Relaxed structures: In5GaAs6

Biaxial strain was applied to In5GaAs6 in the (001) plane. Positive strain is tensile. Indices refer to the conventional cell of the ordered crystal (Cm). On the cubic axes of the simpler crystal in which Ga and In aren't told apart, (001) is of the type {111}. The atoms and the rest of the lattice relaxed, so that the only stress is the imposed one.

In5GaAs6 (Cm), relaxed in PBE (VASP):
{"group": "Cm", "cell": {"a": 22.474, "b": 4.328, "c": 7.494, "beta": 109.47}, "sites": [["As", "2a", 0.1661, 0.5, 0.998], ["As", "2a", 0.1676, 0, 0.5021], ["As", "2a", 0.3332, 0.5, 0.4993], ["As", "2a", 0.3395, 0, 0.0067], ["As", "2a", 0.4961, 0.5, 0.0094], ["As", "2a", 0.4977, 0, 0.4839], ["Ga", "2a", 0.4583, 0, 0.1257], ["In", "2a", 0.1233, 0, 0.1255], ["In", "2a", 0.1236, 0.5, 0.6211], ["In", "2a", 0.2931, 0.5, 0.1235], ["In", "2a", 0.2932, 0, 0.6294], ["In", "2a", 0.4585, 0.5, 0.6255]]}

In5GaAs6 (Cm), +1.2% biaxial strain in the (001) plane, relaxed in r2SCAN (VASP):
{"group": "Cm", "cell": {"a": 22.283, "b": 4.322, "c": 7.361, "beta": 108.61}, "sites": [["As", "2a", 0.1663, 0.5, 0.3328], ["As", "2a", 0.1678, 0, 0.8316], ["As", "2a", 0.3333, 0.5, 0.1662], ["As", "2a", 0.3399, 0, 0.6718], ["As", "2a", 0.4961, 0.5, 0.9813], ["As", "2a", 0.4979, 0, 0.5105], ["Ga", "2a", 0.4581, 0, 0.791], ["In", "2a", 0.123, 0, 0.122], ["In", "2a", 0.1235, 0.5, 0.6272], ["In", "2a", 0.293, 0, 0.9587], ["In", "2a", 0.293, 0.5, 0.4646], ["In", "2a", 0.4582, 0.5, 0.2924]]}

In5GaAs6 (Cm), +1.2% biaxial strain in the (001) plane, relaxed in PBE (VASP):
{"group": "Cm", "cell": {"a": 22.578, "b": 4.38, "c": 7.46, "beta": 108.62}, "sites": [["As", "2a", 0.002, 0.5, 0.4898], ["As", "2a", 0.0038, 0, 0.0181], ["As", "2a", 0.1604, 0.5, 0.3285], ["As", "2a", 0.1667, 0, 0.8339], ["As", "2a", 0.3323, 0.5, 0.1683], ["As", "2a", 0.3337, 0, 0.6672], ["Ga", "2a", 0.0419, 0.5, 0.2089], ["In", "2a", 0.0417, 0, 0.7075], ["In", "2a", 0.207, 0, 0.5357], ["In", "2a", 0.207, 0.5, 0.0413], ["In", "2a", 0.3765, 0, 0.3728], ["In", "2a", 0.377, 0.5, 0.8778]]}

In5GaAs6 (Cm), +1.2% biaxial strain in the (001) plane, relaxed in AM05 (SIESTA):
{"group": "Cm", "cell": {"a": 22.346, "b": 4.334, "c": 7.38, "beta": 108.61}, "sites": [["As", "2a", 0.1664, 0.5, 0.3327], ["As", "2a", 0.1676, 0, 0.8316], ["As", "2a", 0.3334, 0.5, 0.1662], ["As", "2a", 0.3396, 0, 0.6715], ["As", "2a", 0.4962, 0.5, 0.9817], ["As", "2a", 0.4979, 0, 0.5099], ["Ga", "2a", 0.4582, 0, 0.7915], ["In", "2a", 0.123, 0, 0.1223], ["In", "2a", 0.1235, 0.5, 0.6271], ["In", "2a", 0.2929, 0, 0.9587], ["In", "2a", 0.293, 0.5, 0.4644], ["In", "2a", 0.4583, 0.5, 0.2924]]}

In5GaAs6 (Cm), +2.4% biaxial strain in the (001) plane, relaxed in r2SCAN (VASP):
{"group": "Cm", "cell": {"a": 22.39, "b": 4.373, "c": 7.33, "beta": 107.76}, "sites": [["As", "2a", 0.1665, 0.5, 0.3315], ["As", "2a", 0.1678, 0, 0.8303], ["As", "2a", 0.3334, 0.5, 0.1653], ["As", "2a", 0.3399, 0, 0.671], ["As", "2a", 0.4963, 0.5, 0.9805], ["As", "2a", 0.4981, 0, 0.5092], ["Ga", "2a", 0.458, 0, 0.7911], ["In", "2a", 0.1228, 0, 0.1231], ["In", "2a", 0.1234, 0.5, 0.6283], ["In", "2a", 0.2928, 0, 0.9602], ["In", "2a", 0.293, 0.5, 0.4661], ["In", "2a", 0.458, 0.5, 0.2932]]}

In5GaAs6 (Cm), +2.4% biaxial strain in the (001) plane, relaxed in PBE (VASP):
{"group": "Cm", "cell": {"a": 22.688, "b": 4.432, "c": 7.429, "beta": 107.78}, "sites": [["As", "2a", 0.1665, 0.5, 0.3316], ["As", "2a", 0.1677, 0, 0.8305], ["As", "2a", 0.3334, 0.5, 0.1652], ["As", "2a", 0.3397, 0, 0.6707], ["As", "2a", 0.4964, 0.5, 0.9812], ["As", "2a", 0.4982, 0, 0.509], ["Ga", "2a", 0.458, 0, 0.7913], ["In", "2a", 0.1229, 0, 0.1233], ["In", "2a", 0.1235, 0.5, 0.6282], ["In", "2a", 0.2927, 0, 0.9601], ["In", "2a", 0.293, 0.5, 0.4656], ["In", "2a", 0.458, 0.5, 0.2933]]}

In5GaAs6 (Cm), +2.4% biaxial strain in the (001) plane, relaxed in AM05 (SIESTA):
{"group": "Cm", "cell": {"a": 22.451, "b": 4.386, "c": 7.348, "beta": 107.75}, "sites": [["As", "2a", 0.0018, 0.5, 0.4913], ["As", "2a", 0.0037, 0, 0.0192], ["As", "2a", 0.1603, 0.5, 0.3294], ["As", "2a", 0.1665, 0, 0.8347], ["As", "2a", 0.3322, 0.5, 0.1696], ["As", "2a", 0.3335, 0, 0.6687], ["Ga", "2a", 0.042, 0.5, 0.2083], ["In", "2a", 0.0419, 0, 0.7067], ["In", "2a", 0.2072, 0, 0.5342], ["In", "2a", 0.2073, 0.5, 0.0397], ["In", "2a", 0.3765, 0, 0.3717], ["In", "2a", 0.3772, 0.5, 0.8767]]}

In5GaAs6 (Cm), +3.6% biaxial strain in the (001) plane, relaxed in r2SCAN (VASP):
{"group": "Cm", "cell": {"a": 22.502, "b": 4.425, "c": 7.3, "beta": 106.93}, "sites": [["As", "2a", 0.1667, 0.5, 0.3304], ["As", "2a", 0.168, 0, 0.8293], ["As", "2a", 0.3336, 0.5, 0.1645], ["As", "2a", 0.3399, 0, 0.6701], ["As", "2a", 0.4964, 0.5, 0.9796], ["As", "2a", 0.4984, 0, 0.5081], ["Ga", "2a", 0.4577, 0, 0.7911], ["In", "2a", 0.1226, 0, 0.1243], ["In", "2a", 0.1235, 0.5, 0.6295], ["In", "2a", 0.2926, 0, 0.9618], ["In", "2a", 0.2929, 0.5, 0.4674], ["In", "2a", 0.4578, 0.5, 0.294]]}

In5GaAs6 (Cm), +3.6% biaxial strain in the (001) plane, relaxed in PBE (VASP):
{"group": "Cm", "cell": {"a": 22.802, "b": 4.484, "c": 7.4, "beta": 106.96}, "sites": [["As", "2a", 0.0017, 0.5, 0.4921], ["As", "2a", 0.0034, 0, 0.0194], ["As", "2a", 0.1602, 0.5, 0.3301], ["As", "2a", 0.1664, 0, 0.8358], ["As", "2a", 0.3322, 0.5, 0.1706], ["As", "2a", 0.3333, 0, 0.6694], ["Ga", "2a", 0.0422, 0.5, 0.2084], ["In", "2a", 0.0422, 0, 0.7059], ["In", "2a", 0.2071, 0, 0.5331], ["In", "2a", 0.2075, 0.5, 0.0388], ["In", "2a", 0.3765, 0, 0.3708], ["In", "2a", 0.3773, 0.5, 0.8755]]}

In5GaAs6 (Cm), +3.6% biaxial strain in the (001) plane, relaxed in AM05 (SIESTA):
{"group": "Cm", "cell": {"a": 22.562, "b": 4.437, "c": 7.317, "beta": 106.92}, "sites": [["As", "2a", 0.0016, 0.5, 0.4924], ["As", "2a", 0.0035, 0, 0.0199], ["As", "2a", 0.1602, 0.5, 0.3303], ["As", "2a", 0.1664, 0, 0.8356], ["As", "2a", 0.3321, 0.5, 0.1708], ["As", "2a", 0.3333, 0, 0.6699], ["Ga", "2a", 0.0422, 0.5, 0.208], ["In", "2a", 0.0421, 0, 0.7058], ["In", "2a", 0.2073, 0, 0.5328], ["In", "2a", 0.2075, 0.5, 0.0384], ["In", "2a", 0.3765, 0, 0.3707], ["In", "2a", 0.3774, 0.5, 0.8756]]}

In5GaAs6 (Cm), +3.6% biaxial strain in the (001) plane, other dimensions held, relaxed in r2SCAN (VASP):
{"group": "Cm", "cell": {"a": 22.666, "b": 4.425, "c": 7.426, "beta": 107.83}, "sites": [["As", "2a", 0.1665, 0.5, 0.3321], ["As", "2a", 0.1677, 0, 0.8309], ["As", "2a", 0.3334, 0.5, 0.1652], ["As", "2a", 0.3397, 0, 0.6709], ["As", "2a", 0.4963, 0.5, 0.9813], ["As", "2a", 0.4982, 0, 0.5094], ["Ga", "2a", 0.4578, 0, 0.7903], ["In", "2a", 0.123, 0, 0.1233], ["In", "2a", 0.1236, 0.5, 0.6284], ["In", "2a", 0.2928, 0, 0.9599], ["In", "2a", 0.2931, 0.5, 0.4652], ["In", "2a", 0.4579, 0.5, 0.2932]]}

In5GaAs6 (Cm), +3.6% biaxial strain in the (001) plane, other dimensions held, relaxed in PBE (VASP):
{"group": "Cm", "cell": {"a": 22.968, "b": 4.484, "c": 7.524, "beta": 107.85}, "sites": [["As", "2a", 0.0018, 0.5, 0.4909], ["As", "2a", 0.0035, 0, 0.018], ["As", "2a", 0.1606, 0.5, 0.3293], ["As", "2a", 0.1666, 0, 0.8349], ["As", "2a", 0.3324, 0.5, 0.169], ["As", "2a", 0.3335, 0, 0.6679], ["Ga", "2a", 0.0421, 0.5, 0.2095], ["In", "2a", 0.0421, 0, 0.7068], ["In", "2a", 0.2069, 0, 0.5351], ["In", "2a", 0.2073, 0.5, 0.0403], ["In", "2a", 0.3763, 0, 0.3718], ["In", "2a", 0.377, 0.5, 0.8766]]}

In5GaAs6 (Cm), +3.6% biaxial strain in the (001) plane, other dimensions held, relaxed in AM05 (SIESTA):
{"group": "Cm", "cell": {"a": 22.735, "b": 4.437, "c": 7.448, "beta": 107.86}, "sites": [["As", "2a", 0.0018, 0.5, 0.4911], ["As", "2a", 0.0035, 0, 0.0182], ["As", "2a", 0.1606, 0.5, 0.3294], ["As", "2a", 0.1665, 0, 0.8348], ["As", "2a", 0.3324, 0.5, 0.1691], ["As", "2a", 0.3335, 0, 0.6681], ["Ga", "2a", 0.0421, 0.5, 0.2089], ["In", "2a", 0.042, 0, 0.7068], ["In", "2a", 0.207, 0, 0.535], ["In", "2a", 0.2073, 0.5, 0.0402], ["In", "2a", 0.3764, 0, 0.3719], ["In", "2a", 0.377, 0.5, 0.8766]]}
